Trigonal SnTeSeO8 from first principles

SnTeSeO8 was modelled from ZrMo2O8 (P-3m1) by replacing 50% of the Mo by Te in an ordered pattern, then replacing Zr by Sn, then replacing Mo by Se.

Structure relaxed by PBE+D3(BJ) in the program VASP. Also run on that structure: the hybrid HSE06@PBE (GPAW).

Computing times, on virtual CPUs of a shared server
Method | k-points | One run
PBE+D3(BJ) (VASP) | 6×6×5 | not given
HSE06@PBE (GPAW) | 4×4×3 | 3 min on 4 CPUs
One run is the wall time to compute the 11-atom cell from scratch, at fixed geometry with those k-points, plus any analysis of its bands, orbitals and charges, which differs between methods.

A machine-learned potential finds that this structure, once disturbed, distorts and gains at least 71 meV per atom. Spin-orbit coupling is left out of the properties listed below, though the crystal holds Te.

The crystal is trigonal (P3m1). Its primitive cell in fractional coordinates:
a, b, c = 5.618, 5.618, 6.349 Å; α, β, γ = 90°, 90°, 120°
O 0.6667 0.3333 0.4528
O 0.3333 0.6667 0.5852
O 0.8299 0.1701 0.7951
O 0.16 0.84 0.1916
O 0.16 0.32 0.1916
O 0.8299 0.6598 0.7951
O 0.3402 0.1701 0.7951
O 0.68 0.84 0.1916
Sn 0 0 0.99
Te 0.3333 0.6667 0.3029
Se 0.6667 0.3333 0.7088

Sn has 6 O at 2.02 to 2.07 Å; Te has 4 O at 1.79 to 1.83 Å; Se has 4 O at 1.63 to 1.68 Å.

Property | Method and value
Band gap (eV) | PBE+D3(BJ) gives 1.05, HSE06@PBE gives 2.69
Formation energy (eV/atom) | PBE+D3(BJ) gives −0.788
Volume per atom (Å³) | PBE+D3(BJ) gives 15.78
Harmonic-mean electron mass (m_e) | PBE+D3(BJ) gives 0.353

In PBE+D3(BJ) the gap is nearly direct; the valence edge is mainly O p.